Relaxed structures: K3TaO8

In K3TaO8, every K atom was replaced by Rb or Cs. Each began in the structure of K3TaO8, and the atoms and the lattice relaxed within its symmetry.

Cs3TaO8 (I-42m), relaxed in PBEsol (Quantum ESPRESSO):
{"group": "I-42m", "cell": {"a": 7.358, "c": 8.173}, "sites": [["Cs", "2b", 0, 0, 0.5], ["Cs", "4d", 0, 0.5, 0.25], ["O", "8i", 0.1305, 0.1305, 0.1808], ["O", "8i", 0.1975, 0.1975, 0.0191], ["Ta", "2a", 0, 0, 0]]}

Rb3TaO8 (I-42m), held on the lattice of K3TaO8, relaxed in PBEsol (Quantum ESPRESSO):
{"group": "I-42m", "cell": {"a": 6.781, "c": 7.774}, "sites": [["O", "8i", 0.1391, 0.1391, 0.1902], ["O", "8i", 0.2127, 0.2127, 0.021], ["Rb", "2b", 0, 0, 0.5], ["Rb", "4d", 0, 0.5, 0.25], ["Ta", "2a", 0, 0, 0]]}
